Relaxed structures: Ge2BiGaTe5

Biaxial strain was applied to Ge2BiGaTe5 in the (0001) plane. Positive strain is tensile. Indices refer to the conventional cell of the ordered crystal (P3m1). The atoms and the rest of the lattice relaxed, so that the only stress is the imposed one.

Ge2BiGaTe5 (P3m1), unstable to distortion according to a learned potential, relaxed in rev-vdW-DF2 (VASP):
{"group": "P3m1", "cell": {"a": 4.218, "c": 16.974}, "sites": [["Bi", "1a", 0, 0, 0.6766], ["Ga", "1a", 0, 0, 0.321], ["Ge", "1b", "1/3", "2/3", 0.9052], ["Ge", "1c", "2/3", "1/3", 0.1103], ["Te", "1a", 0, 0, 0.006], ["Te", "1b", "1/3", "2/3", 0.2076], ["Te", "1b", "1/3", "2/3", 0.5683], ["Te", "1c", "2/3", "1/3", 0.4006], ["Te", "1c", "2/3", "1/3", 0.8044]]}

Ge2BiGaTe5 (P3m1), unstable to distortion according to a learned potential, relaxed in LDA (CP2K):
{"group": "P3m1", "cell": {"a": 4.152, "c": 16.66}, "sites": [["Bi", "1a", 0, 0, 0.6757], ["Ga", "1a", 0, 0, 0.3205], ["Ge", "1b", "1/3", "2/3", 0.905], ["Ge", "1c", "2/3", "1/3", 0.1105], ["Te", "1a", 0, 0, 0.0067], ["Te", "1b", "1/3", "2/3", 0.2084], ["Te", "1b", "1/3", "2/3", 0.5667], ["Te", "1c", "2/3", "1/3", 0.401], ["Te", "1c", "2/3", "1/3", 0.8055]]}

Ge2BiGaTe5 (P3m1), -1.5% biaxial strain in the (0001) plane, relaxed in rev-vdW-DF2 (VASP):
{"group": "P3m1", "cell": {"a": 4.155, "c": 17.214}, "sites": [["Bi", "1a", 0, 0, 0.6768], ["Ga", "1a", 0, 0, 0.3202], ["Ge", "1b", "1/3", "2/3", 0.9053], ["Ge", "1c", "2/3", "1/3", 0.1103], ["Te", "1a", 0, 0, 0.0059], ["Te", "1b", "1/3", "2/3", 0.2079], ["Te", "1b", "1/3", "2/3", 0.5685], ["Te", "1c", "2/3", "1/3", 0.4002], ["Te", "1c", "2/3", "1/3", 0.8048]]}

Ge2BiGaTe5 (P3m1), -1.5% biaxial strain in the (0001) plane, relaxed in LDA (CP2K):
{"group": "P3m1", "cell": {"a": 4.09, "c": 16.894}, "sites": [["Bi", "1a", 0, 0, 0.6758], ["Ga", "1a", 0, 0, 0.3201], ["Ge", "1b", "1/3", "2/3", 0.9053], ["Ge", "1c", "2/3", "1/3", 0.1106], ["Te", "1a", 0, 0, 0.0064], ["Te", "1b", "1/3", "2/3", 0.2085], ["Te", "1b", "1/3", "2/3", 0.5665], ["Te", "1c", "2/3", "1/3", 0.4009], ["Te", "1c", "2/3", "1/3", 0.8059]]}

Ge2BiGaTe5 (P3m1), -3% biaxial strain in the (0001) plane, relaxed in rev-vdW-DF2 (VASP):
{"group": "P3m1", "cell": {"a": 4.092, "c": 17.447}, "sites": [["Bi", "1a", 0, 0, 0.6769], ["Ga", "1a", 0, 0, 0.3195], ["Ge", "1b", "1/3", "2/3", 0.9055], ["Ge", "1c", "2/3", "1/3", 0.1103], ["Te", "1a", 0, 0, 0.006], ["Te", "1b", "1/3", "2/3", 0.2083], ["Te", "1b", "1/3", "2/3", 0.5685], ["Te", "1c", "2/3", "1/3", 0.3997], ["Te", "1c", "2/3", "1/3", 0.8053]]}

Ge2BiGaTe5 (P3m1), -3% biaxial strain in the (0001) plane, relaxed in LDA (CP2K):
{"group": "P3m1", "cell": {"a": 4.028, "c": 17.025}, "sites": [["Bi", "1a", 0, 0, 0.6737], ["Ga", "1a", 0, 0, 0.3226], ["Ge", "1b", "1/3", "2/3", 0.9057], ["Ge", "1c", "2/3", "1/3", 0.1127], ["Te", "1a", 0, 0, 0.0047], ["Te", "1b", "1/3", "2/3", 0.2084], ["Te", "1b", "1/3", "2/3", 0.5628], ["Te", "1c", "2/3", "1/3", 0.4043], ["Te", "1c", "2/3", "1/3", 0.8051]]}

Ge2BiGaTe5 (P3m1), -4.5% biaxial strain in the (0001) plane, relaxed in rev-vdW-DF2 (VASP):
{"group": "P3m1", "cell": {"a": 4.029, "c": 17.55}, "sites": [["Bi", "1a", 0, 0, 0.6744], ["Ga", "1a", 0, 0, 0.3231], ["Ge", "1b", "1/3", "2/3", 0.9055], ["Ge", "1c", "2/3", "1/3", 0.1128], ["Te", "1a", 0, 0, 0.0039], ["Te", "1b", "1/3", "2/3", 0.2081], ["Te", "1b", "1/3", "2/3", 0.5641], ["Te", "1c", "2/3", "1/3", 0.4043], ["Te", "1c", "2/3", "1/3", 0.8039]]}

Ge2BiGaTe5 (P3m1), -4.5% biaxial strain in the (0001) plane, relaxed in LDA (CP2K):
{"group": "P3m1", "cell": {"a": 3.965, "c": 17.226}, "sites": [["Bi", "1a", 0, 0, 0.6738], ["Ga", "1a", 0, 0, 0.3216], ["Ge", "1b", "1/3", "2/3", 0.9061], ["Ge", "1c", "2/3", "1/3", 0.1126], ["Te", "1a", 0, 0, 0.0051], ["Te", "1b", "1/3", "2/3", 0.2084], ["Te", "1b", "1/3", "2/3", 0.5627], ["Te", "1c", "2/3", "1/3", 0.4038], ["Te", "1c", "2/3", "1/3", 0.8058]]}

Ge2BiGaTe5 (P3m1), -4.5% biaxial strain in the (0001) plane, other dimensions held, relaxed in rev-vdW-DF2 (VASP):
{"group": "P3m1", "cell": {"a": 4.029, "c": 16.968}, "sites": [["Bi", "1a", 0, 0, 0.6714], ["Ga", "1a", 0, 0, 0.3239], ["Ge", "1b", "1/3", "2/3", 0.9051], ["Ge", "1c", "2/3", "1/3", 0.1138], ["Te", "1a", 0, 0, 0.0053], ["Te", "1b", "1/3", "2/3", 0.2111], ["Te", "1b", "1/3", "2/3", 0.5582], ["Te", "1c", "2/3", "1/3", 0.4082], ["Te", "1c", "2/3", "1/3", 0.803]]}

Ge2BiGaTe5 (P3m1), -4.5% biaxial strain in the (0001) plane, other dimensions held, relaxed in LDA (CP2K):
{"group": "P3m1", "cell": {"a": 3.965, "c": 16.662}, "sites": [["Bi", "1a", 0, 0, 0.671], ["Ga", "1a", 0, 0, 0.3226], ["Ge", "1b", "1/3", "2/3", 0.9055], ["Ge", "1c", "2/3", "1/3", 0.1134], ["Te", "1a", 0, 0, 0.0064], ["Te", "1b", "1/3", "2/3", 0.2114], ["Te", "1b", "1/3", "2/3", 0.5572], ["Te", "1c", "2/3", "1/3", 0.4078], ["Te", "1c", "2/3", "1/3", 0.8048]]}
